Monoclinic LaPtGeSi from first principles

The starting structure is a calculated one from the Open Quantum Materials Database.

The geometry is from r2SCAN (our DFT code, 500 eV cutoff) under symmetry constraints. Values from PBEsol (our DFT code) and the machine-learned potential PET-OMat-S follow a separate relaxation.

Computing times, on virtual CPUs of a shared AMD EPYC server
Method | k-points | One run
r2SCAN (our DFT code) | 9×8×4 | 88 s on 1 CPU
r2SCAN (VASP) | 9×8×4 | not given
PBEsol (our DFT code) | 9×8×4 | 55 s on 1 CPU
r2SCAN+D3(BJ)-ATM+SOC (our DFT code) | 9×8×4 | 1.7 min on 2 CPUs
HSE06 (our DFT code) | 9×8×4 | 55 s on 8 CPUs
PET-OMat-S | n/a | under 1 s on 1 CPU
One run is the wall time to compute the 8-atom cell from scratch, at fixed geometry with those k-points, plus any analysis of its bands, orbitals and charges, which differs between methods.

To within 0.02 Å, the relaxed crystal has the higher symmetry Cmcm. In a test of crystals so near a higher symmetry, about one in twenty had stopped over 1 meV per atom short of its minimum. The density of states is a broadened average over interpolated bands, and can be 20% or more from the value at the Fermi level itself.

The crystal is monoclinic (P21/m). Its primitive cell in POSCAR format:
LaPtGeSi
1.0
-4.3571 -0.0015 0
0 0 -4.3393
2.1756 -8.6119 0
Si Ge La Pt
2 2 2 2
Direct
0.25 0.25 0.4996
0.75 0.75 0.5004
0.5398 0.25 0.0771
0.4602 0.75 0.9229
0.8918 0.25 0.7835
0.1082 0.75 0.2165
0.685 0.25 0.3695
0.315 0.75 0.6305

At 0 K, PBEsol finds no imaginary vibration at the zone centre.

Property | Method and value
Formation energy (eV/atom) | r2SCAN gives −1.110, PBEsol gives −1.083, PET-OMat-S gives −1.048
Volume per atom (Å³) | r2SCAN gives 20.35, PBEsol gives 19.86, PET-OMat-S gives 20.54
Bulk modulus (GPa) | PBEsol gives 118, PET-OMat-S gives 102
Density of states at E_F (states/eV per atom) | r2SCAN gives 0.33, PBEsol gives 0.36
Shear modulus (GPa) | PBEsol gives 57, PET-OMat-S gives 51
Debye temperature from elasticity (K) | PBEsol gives 308, PET-OMat-S gives 291
Highest phonon at Γ (cm⁻¹) | PBEsol gives 339, PET-OMat-S gives 326

It has no band gap in r2SCAN. It has none in HSE06 either.